Relaxed structures: MgCd5HgTe7

One point defect at a time was put into MgCd5HgTe7: Mg-on-Cd antisite (site 2 of 5); Hg-on-Cd antisite (site 2 of 5). The perfect cell has 28 atoms. Its lattice was held, and the atoms relaxed.

MgCd5HgTe7 (P1), relaxed in HSE06:
28
Lattice="0 -9.2791 0 10.0729 -2.3198 0.0025 5.8342 2.3198 10.5204" pbc="T T T"
Te 5.312 -9.279 1.094
Te 5.312 -4.64 1.094
Cd 3.718 -6.96 1.491
Cd 3.718 -2.32 1.491
Te 9.01 -6.959 2.636
Te 9.01 -2.32 2.636
Cd 7.414 -9.279 3.008
Cd 7.414 -4.64 3.008
Te 2.662 -6.959 4.127
Te 2.662 -2.32 4.127
Cd 11.14 -6.959 4.511
Cd 11.14 -2.32 4.511
Te 6.365 -4.639 5.647
Te 6.365 0 5.647
Cd 4.772 -6.959 6.034
Cd 4.772 -2.32 6.034
Te 10.109 -6.96 7.158
Te 10.109 -2.32 7.158
Hg 8.503 -4.64 7.517
Hg 8.503 -0.001 7.517
Te 13.735 -9.279 8.654
Te 13.735 -4.639 8.654
Mg 12.204 -6.959 9.022
Mg 12.204 -2.319 9.022
Te 7.412 -4.639 10.142
Te 7.412 0 10.142
Cd 15.888 -4.639 10.512
Cd 15.888 0 10.512

MgCd5HgTe7 (P1), relaxed in PBEsol:
28
Lattice="0 -9.1962 0 9.9655 -2.299 0.004 5.7737 2.299 10.4192" pbc="T T T"
Te 5.249 -9.197 1.098
Te 5.249 -4.599 1.098
Cd 3.677 -6.898 1.485
Cd 3.677 -2.3 1.485
Te 8.911 -6.897 2.61
Te 8.911 -2.299 2.61
Cd 7.337 -9.197 2.98
Cd 7.337 -4.599 2.98
Te 2.627 -6.897 4.089
Te 2.627 -2.299 4.089
Cd 11.018 -6.897 4.464
Cd 11.018 -2.299 4.464
Te 6.292 -4.597 5.586
Te 6.292 0.001 5.586
Cd 4.722 -6.897 5.966
Cd 4.722 -2.299 5.966
Te 9.997 -6.898 7.08
Te 9.997 -2.299 7.08
Hg 8.408 -4.599 7.445
Hg 8.408 -0.001 7.445
Te 13.612 -9.195 8.567
Te 13.612 -4.597 8.567
Mg 12.081 -6.896 8.937
Mg 12.081 -2.298 8.937
Te 7.337 -4.598 10.053
Te 7.337 0.001 10.053
Cd 15.728 -4.598 10.418
Cd 15.728 0 10.418

A neutral Mg-on-Cd antisite (site 2 of 5) in MgCd5HgTe7 (P1), 28-atom cell, relaxed in HSE06:
28
Lattice="0 -9.2791 0 10.0729 -2.3198 0.0025 5.8342 2.3198 10.5204" pbc="T T T"
Cd 10.055 -6.961 0.002
Te 5.346 -9.28 1.117
Te 5.314 -4.639 1.093
Cd 3.728 -6.967 1.492
Cd 3.725 -2.313 1.488
Te 8.988 -6.985 2.642
Te 8.987 -2.294 2.641
Mg 7.416 -9.279 3.01
Cd 7.42 -4.64 3.006
Te 2.661 -6.96 4.126
Te 2.654 -2.319 4.123
Cd 11.132 -6.961 4.507
Cd 11.13 -2.318 4.505
Te 6.363 -4.638 5.645
Te 6.375 -0.001 5.615
Cd 4.777 -6.965 6.03
Cd 4.771 -2.313 6.027
Te 10.108 -6.96 7.161
Te 10.106 -2.319 7.158
Hg 8.5 -4.64 7.517
Hg 8.495 -0.001 7.514
Te 13.738 -9.279 8.651
Te 13.741 -4.639 8.652
Mg 12.204 -6.958 9.027
Mg 12.206 -2.32 9.019
Te 7.417 -4.641 10.148
Te 7.411 0.003 10.145
Cd 15.884 0.002 10.52

A neutral Mg-on-Cd antisite (site 2 of 5) in MgCd5HgTe7 (P1), 28-atom cell, relaxed in PBEsol:
28
Lattice="0 -9.1962 0 9.9655 -2.299 0.004 5.7737 2.299 10.4192" pbc="T T T"
Cd 9.957 -6.897 0.005
Cd 9.953 -2.299 0.004
Te 5.27 -9.197 1.111
Te 5.25 -4.598 1.097
Cd 3.682 -6.903 1.484
Cd 3.681 -2.295 1.482
Te 8.899 -6.911 2.614
Te 8.897 -2.285 2.614
Mg 7.338 -9.196 2.983
Cd 7.341 -4.599 2.979
Te 2.627 -6.898 4.089
Te 2.625 -2.298 4.087
Cd 11.016 -6.897 4.459
Cd 11.014 -2.3 4.46
Te 6.289 -4.597 5.585
Te 6.296 0 5.571
Cd 4.724 -6.901 5.966
Cd 4.721 -2.294 5.965
Te 9.996 -6.897 7.078
Te 9.996 -2.299 7.079
Hg 8.405 -4.599 7.444
Hg 8.405 -0.001 7.444
Te 13.613 -9.194 8.567
Te 13.615 -4.598 8.568
Mg 12.077 -6.896 8.939
Mg 12.082 -2.299 8.936
Te 7.339 -4.599 10.056
Te 7.337 0.002 10.054

A neutral Mg-on-Cd antisite (site 2 of 5) in MgCd5HgTe7 (P1), 28-atom cell, relaxed in r2SCAN:
28
Lattice="0 -9.2779 0 10.0663 -2.3195 0.0028 5.8307 2.3195 10.5172" pbc="T T T"
Cd 10.05 -6.96 0.005
Cd 10.044 -2.318 0.003
Te 5.342 -9.279 1.116
Te 5.31 -4.639 1.091
Cd 3.726 -6.966 1.492
Cd 3.723 -2.313 1.489
Te 8.98 -6.984 2.643
Te 8.978 -2.294 2.642
Mg 7.409 -9.278 3.01
Cd 7.414 -4.639 3.005
Te 2.659 -6.959 4.123
Te 2.652 -2.319 4.12
Cd 11.125 -6.96 4.503
Cd 11.123 -2.318 4.5
Te 6.352 -4.637 5.64
Te 6.365 -0.001 5.611
Cd 4.772 -6.965 6.029
Cd 4.766 -2.312 6.027
Te 10.11 -6.959 7.156
Te 10.109 -2.319 7.153
Hg 8.495 -4.64 7.513
Hg 8.49 -0.001 7.512
Te 13.731 -9.277 8.649
Te 13.734 -4.638 8.651
Mg 12.2 -6.957 9.025
Mg 12.203 -2.32 9.018
Te 7.41 -4.641 10.149
Te 7.404 0.003 10.148

A neutral Hg-on-Cd antisite (site 2 of 5) in MgCd5HgTe7 (P1), 28-atom cell, relaxed in HSE06:
28
Lattice="0 -9.2791 0 10.0729 -2.3198 0.0025 5.8342 2.3198 10.5204" pbc="T T T"
Te 5.308 -9.279 1.093
Te 5.312 -4.64 1.094
Cd 3.718 -6.959 1.492
Cd 3.718 -2.321 1.493
Te 9.011 -6.957 2.635
Te 9.011 -2.322 2.635
Hg 7.413 -9.28 3.007
Cd 7.411 -4.64 3.008
Te 2.662 -6.959 4.127
Te 2.661 -2.32 4.128
Cd 11.138 -6.961 4.513
Cd 11.139 -2.318 4.511
Te 6.366 -4.639 5.648
Te 6.366 0.001 5.647
Cd 4.773 -6.958 6.031
Cd 4.773 -2.32 6.031
Te 10.11 -6.96 7.161
Te 10.109 -2.319 7.158
Hg 8.505 -4.64 7.518
Hg 8.502 -0.001 7.517
Te 13.736 -9.28 8.653
Te 13.736 -4.638 8.653
Mg 12.208 -6.959 9.022
Mg 12.203 -2.319 9.022
Te 7.412 -4.639 10.142
Te 7.411 0 10.143
Cd 15.888 -9.278 10.511
Cd 15.888 -4.641 10.511

A neutral Hg-on-Cd antisite (site 2 of 5) in MgCd5HgTe7 (P1), 28-atom cell, relaxed in PBEsol:
28
Lattice="0 -9.1962 0 9.9655 -2.299 0.004 5.7737 2.299 10.4192" pbc="T T T"
Te 5.239 -9.196 1.092
Te 5.248 -4.599 1.098
Cd 3.674 -6.896 1.485
Cd 3.676 -2.302 1.486
Te 8.915 -6.891 2.609
Te 8.916 -2.306 2.609
Hg 7.335 -9.198 2.979
Cd 7.333 -4.599 2.98
Te 2.628 -6.896 4.09
Te 2.628 -2.299 4.09
Cd 11.019 -6.898 4.465
Cd 11.02 -2.298 4.464
Te 6.293 -4.597 5.587
Te 6.29 0.001 5.592
Cd 4.722 -6.894 5.966
Cd 4.723 -2.3 5.966
Te 9.998 -6.898 7.081
Te 9.998 -2.299 7.079
Hg 8.41 -4.599 7.444
Hg 8.408 -0.001 7.446
Te 13.612 -9.196 8.568
Te 13.611 -4.596 8.568
Mg 12.083 -6.897 8.936
Mg 12.08 -2.298 8.938
Te 7.336 -4.597 10.051
Te 7.336 0 10.053
Cd 15.729 -9.195 10.416
Cd 15.728 -4.599 10.417

A neutral Hg-on-Cd antisite (site 2 of 5) in MgCd5HgTe7 (P1), 28-atom cell, relaxed in r2SCAN:
28
Lattice="0 -9.2779 0 10.0663 -2.3195 0.0028 5.8307 2.3195 10.5172" pbc="T T T"
Te 5.298 -9.278 1.086
Te 5.307 -4.639 1.093
Cd 3.714 -6.957 1.492
Cd 3.715 -2.322 1.493
Te 9.005 -6.952 2.635
Te 9.006 -2.326 2.635
Hg 7.404 -9.279 3.006
Cd 7.403 -4.639 3.008
Te 2.661 -6.958 4.125
Te 2.66 -2.319 4.126
Cd 11.132 -6.96 4.508
Cd 11.133 -2.318 4.507
Te 6.357 -4.638 5.643
Te 6.355 0.001 5.649
Cd 4.768 -6.956 6.031
Cd 4.768 -2.321 6.031
Te 10.112 -6.959 7.155
Te 10.112 -2.319 7.154
Hg 8.501 -4.64 7.514
Hg 8.499 -0.001 7.514
Te 13.729 -9.278 8.652
Te 13.728 -4.637 8.652
Mg 12.205 -6.958 9.02
Mg 12.201 -2.319 9.022
Te 7.405 -4.638 10.143
Te 7.404 0 10.145
Cd 15.878 -4.64 10.51
Cd 15.879 0.001 10.509
